Relaxed structures: In2Ga2PAs3

Biaxial strain was applied to In2Ga2PAs3 in the (10-10) plane. Positive strain is tensile. The atoms and the rest of the lattice relaxed, so that the only stress is the imposed one.

In2Ga2PAs3 (R3m), relaxed in optPBE-vdW (VASP):
{"group": "R3m", "cell": {"a": 4.196, "c": 41.345}, "sites": [["As", "3a", 0, 0, 0.2523], ["As", "3a", 0, 0, 0.4962], ["As", "3a", 0, 0, 0.9984], ["Ga", "3a", 0, 0, 0.4359], ["Ga", "3a", 0, 0, 0.9381], ["In", "3a", 0, 0, 0.1873], ["In", "3a", 0, 0, 0.6895], ["P", "3a", 0, 0, 0.7523]]}

In2Ga2PAs3 (R3m), +1% biaxial strain in the (10-10) plane, relaxed in r2SCAN (our DFT code):
{"group": "Cm", "cell": {"a": 7.095, "b": 4.164, "c": 13.902, "beta": 100.08}, "sites": [["As", "2a", 0.0012, 0, 0.0057], ["As", "2a", 0.0031, 0.5, 0.5115], ["As", "2a", 0.2473, 0.5, 0.2433], ["Ga", "2a", 0.0622, 0, 0.1854], ["Ga", "2a", 0.0637, 0.5, 0.6913], ["In", "2a", 0.3115, 0, 0.9317], ["In", "2a", 0.3135, 0.5, 0.4376], ["P", "2a", 0.2474, 0, 0.7435]]}

In2Ga2PAs3 (R3m), +1% biaxial strain in the (10-10) plane, relaxed in PBEsol (our DFT code):
{"group": "Cm", "cell": {"a": 7.07, "b": 4.152, "c": 13.86, "beta": 100.1}, "sites": [["As", "2a", 0.001, 0, 0.0055], ["As", "2a", 0.0031, 0.5, 0.5116], ["As", "2a", 0.2473, 0.5, 0.2434], ["Ga", "2a", 0.0624, 0, 0.1856], ["Ga", "2a", 0.0641, 0.5, 0.6919], ["In", "2a", 0.3113, 0, 0.9311], ["In", "2a", 0.3135, 0.5, 0.4375], ["P", "2a", 0.2473, 0, 0.7433]]}

In2Ga2PAs3 (R3m), +2% biaxial strain in the (10-10) plane, relaxed in r2SCAN (our DFT code):
{"group": "Cm", "cell": {"a": 7.05, "b": 4.206, "c": 14.044, "beta": 100.19}, "sites": [["As", "2a", 0.0006, 0, 0.0059], ["As", "2a", 0.0025, 0.5, 0.5117], ["As", "2a", 0.2469, 0.5, 0.2436], ["Ga", "2a", 0.0624, 0, 0.1851], ["Ga", "2a", 0.0636, 0.5, 0.691], ["In", "2a", 0.3124, 0, 0.9315], ["In", "2a", 0.3144, 0.5, 0.4375], ["P", "2a", 0.2472, 0, 0.7438]]}

In2Ga2PAs3 (R3m), +2% biaxial strain in the (10-10) plane, relaxed in PBEsol (our DFT code):
{"group": "Cm", "cell": {"a": 7.022, "b": 4.193, "c": 14.002, "beta": 100.23}, "sites": [["As", "2a", 0.0004, 0, 0.0057], ["As", "2a", 0.0024, 0.5, 0.5118], ["As", "2a", 0.2469, 0.5, 0.2437], ["Ga", "2a", 0.0627, 0, 0.1852], ["Ga", "2a", 0.064, 0.5, 0.6916], ["In", "2a", 0.3123, 0, 0.9309], ["In", "2a", 0.3143, 0.5, 0.4373], ["P", "2a", 0.2471, 0, 0.7437]]}

In2Ga2PAs3 (R3m), +3% biaxial strain in the (10-10) plane, relaxed in r2SCAN (our DFT code):
{"group": "Cm", "cell": {"a": 7.008, "b": 4.247, "c": 14.186, "beta": 100.28}, "sites": [["As", "2a", 0.0018, 0.5, 0.5118], ["As", "2a", 0.2465, 0.5, 0.2438], ["As", "2a", 0.5, 0.5, 0.006], ["Ga", "2a", 0.0626, 0, 0.1848], ["Ga", "2a", 0.0635, 0.5, 0.6908], ["In", "2a", 0.3133, 0, 0.9313], ["In", "2a", 0.3152, 0.5, 0.4374], ["P", "2a", 0.2471, 0, 0.7441]]}

In2Ga2PAs3 (R3m), +3% biaxial strain in the (10-10) plane, relaxed in PBEsol (our DFT code):
{"group": "Cm", "cell": {"a": 6.977, "b": 4.235, "c": 14.145, "beta": 100.36}, "sites": [["As", "2a", 0.0017, 0.5, 0.512], ["As", "2a", 0.2465, 0.5, 0.2439], ["As", "2a", 0.4997, 0.5, 0.0058], ["Ga", "2a", 0.0629, 0, 0.1849], ["Ga", "2a", 0.064, 0.5, 0.6913], ["In", "2a", 0.3131, 0, 0.9308], ["In", "2a", 0.3152, 0.5, 0.4372], ["P", "2a", 0.2468, 0, 0.744]]}

In2Ga2PAs3 (R3m), +3% biaxial strain in the (10-10) plane, relaxed in optPBE-vdW (VASP):
{"group": "Cm", "cell": {"a": 7.13, "b": 4.322, "c": 14.426, "beta": 100.29}, "sites": [["As", "2a", 0.0016, 0.5, 0.5119], ["As", "2a", 0.2469, 0.5, 0.244], ["As", "2a", 0.4998, 0.5, 0.0054], ["Ga", "2a", 0.0629, 0, 0.1847], ["Ga", "2a", 0.0635, 0.5, 0.6914], ["In", "2a", 0.3132, 0, 0.9308], ["In", "2a", 0.3151, 0.5, 0.4376], ["P", "2a", 0.2471, 0, 0.7442]]}

In2Ga2PAs3 (R3m), +3% biaxial strain in the (10-10) plane, relaxed in LDA (CP2K):
{"group": "Cm", "cell": {"a": 6.931, "b": 4.207, "c": 14.054, "beta": 100.32}, "sites": [["As", "2a", 0.0015, 0.5, 0.512], ["As", "2a", 0.2465, 0.5, 0.2439], ["As", "2a", 0.4997, 0.5, 0.0058], ["Ga", "2a", 0.0631, 0, 0.1849], ["Ga", "2a", 0.0641, 0.5, 0.6914], ["In", "2a", 0.3132, 0, 0.9307], ["In", "2a", 0.315, 0.5, 0.4371], ["P", "2a", 0.2468, 0, 0.7441]]}

In2Ga2PAs3 (R3m), +3% biaxial strain in the (10-10) plane, other dimensions held, relaxed in r2SCAN (our DFT code):
{"group": "Cm", "cell": {"a": 7.141, "b": 4.247, "c": 14.16, "beta": 99.68}, "sites": [["As", "2a", 0.2533, 0, 0.7564], ["As", "2a", 0.4976, 0, 0.4887], ["As", "2a", 0.4996, 0.5, 0.9945], ["Ga", "2a", 0.4366, 0, 0.3092], ["Ga", "2a", 0.4379, 0.5, 0.8151], ["In", "2a", 0.1852, 0, 0.5621], ["In", "2a", 0.1872, 0.5, 0.0681], ["P", "2a", 0.2526, 0.5, 0.2559]]}

In2Ga2PAs3 (R3m), +3% biaxial strain in the (10-10) plane, other dimensions held, relaxed in PBEsol (our DFT code):
{"group": "Cm", "cell": {"a": 7.121, "b": 4.235, "c": 14.117, "beta": 99.68}, "sites": [["As", "2a", 0.2533, 0, 0.7563], ["As", "2a", 0.4977, 0, 0.4886], ["As", "2a", 0.4999, 0.5, 0.9947], ["Ga", "2a", 0.4361, 0, 0.3087], ["Ga", "2a", 0.4376, 0.5, 0.8149], ["In", "2a", 0.1852, 0, 0.5623], ["In", "2a", 0.1875, 0.5, 0.0686], ["P", "2a", 0.2527, 0.5, 0.256]]}
